Relaxed structures: AgInS2

In AgInS2, one Ag atom in 8 was replaced by Zn, Pt or Hg. All runs used one cell of 32 atoms, in which the atoms and the lattice relaxed.

Zn substituting for Ag in AgInS2 (I-42d), 1 in 8, relaxed in PBEsol (VASP):
{"group": "I-4", "cell": {"a": 8.162, "c": 22.888}, "sites": [["Ag", "2b", 0, 0, 0.5], ["Ag", "2c", 0, 0.5, 0.25], ["Ag", "2d", 0, 0.5, 0.75], ["Ag", "8g", 0.2442, 0.7514, 0.8772], ["In", "4e", 0, 0, 0.2534], ["In", "4f", 0, 0.5, 0.0023], ["In", "8g", 0.2433, 0.7493, 0.1263], ["S", "8g", 0.0018, 0.2503, 0.4367], ["S", "8g", 0.002, 0.7478, 0.6852], ["S", "8g", 0.0032, 0.2455, 0.189], ["S", "8g", 0.0055, 0.2394, 0.9415], ["Zn", "2a", 0, 0, 0]]}

Pt substituting for Ag in AgInS2 (I-42d), 1 in 8, spin-polarized, relaxed in r2SCAN (VASP):
{"group": "I-4", "cell": {"a": 8.385, "c": 22.136}, "sites": [["Ag", "2b", 0, 0, 0.5], ["Ag", "2c", 0, 0.5, 0.25], ["Ag", "2d", 0, 0.5, 0.75], ["Ag", "8g", 0.2401, 0.7519, 0.8763], ["In", "4e", 0, 0, 0.2527], ["In", "4f", 0, 0.5, 0.0023], ["In", "8g", 0.2454, 0.2475, 0.8769], ["Pt", "2a", 0, 0, 0], ["S", "8g", 0.0043, 0.2544, 0.4359], ["S", "8g", 0.0059, 0.7524, 0.6854], ["S", "8g", 0.006, 0.7584, 0.188], ["S", "8g", 0.0061, 0.2461, 0.9445]]}

Pt substituting for Ag in AgInS2 (I-42d), 1 in 8, spin-polarized, relaxed in PBEsol (VASP):
{"group": "I-4", "cell": {"a": 8.244, "c": 22.282}, "sites": [["Ag", "2b", 0, 0, 0.5], ["Ag", "2c", 0, 0.5, 0.25], ["Ag", "2d", 0, 0.5, 0.75], ["Ag", "8g", 0.2426, 0.7516, 0.8762], ["In", "4e", 0, 0, 0.2522], ["In", "4f", 0, 0.5, 0.0013], ["In", "8g", 0.246, 0.2481, 0.8765], ["Pt", "2a", 0, 0, 0], ["S", "8g", 0.0013, 0.2515, 0.4365], ["S", "8g", 0.0015, 0.2421, 0.9433], ["S", "8g", 0.0018, 0.7493, 0.6857], ["S", "8g", 0.0022, 0.7544, 0.1878]]}

Hg substituting for Ag in AgInS2 (I-42d), 1 in 8, relaxed in r2SCAN (VASP):
{"group": "I-4", "cell": {"a": 8.369, "c": 22.829}, "sites": [["Ag", "2b", 0, 0, 0.5], ["Ag", "2c", 0, 0.5, 0.25], ["Ag", "2d", 0, 0.5, 0.75], ["Ag", "8g", 0.2462, 0.7511, 0.3746], ["Hg", "2a", 0, 0, 0], ["In", "4e", 0, 0, 0.2489], ["In", "4f", 0, 0.5, 0.0012], ["In", "8g", 0.2462, 0.2488, 0.373], ["S", "8g", 0.0044, 0.7568, 0.6886], ["S", "8g", 0.0046, 0.7548, 0.1873], ["S", "8g", 0.0059, 0.2613, 0.935], ["S", "8g", 0.0068, 0.2548, 0.4376]]}

Hg substituting for Ag in AgInS2 (I-42d), 1 in 8, relaxed in PBEsol (VASP):
{"group": "I-4", "cell": {"a": 8.24, "c": 22.858}, "sites": [["Ag", "2b", 0, 0, 0.5], ["Ag", "2c", 0, 0.5, 0.25], ["Ag", "2d", 0, 0.5, 0.75], ["Ag", "8g", 0.2463, 0.7506, 0.3746], ["Hg", "2a", 0, 0, 0], ["In", "4e", 0, 0, 0.2494], ["In", "4f", 0, 0.5, 0.0017], ["In", "8g", 0.2459, 0.2496, 0.3728], ["S", "8g", 0.0007, 0.7516, 0.1876], ["S", "8g", 0.0009, 0.7527, 0.6883], ["S", "8g", 0.0024, 0.2579, 0.9351], ["S", "8g", 0.0033, 0.2509, 0.4375]]}
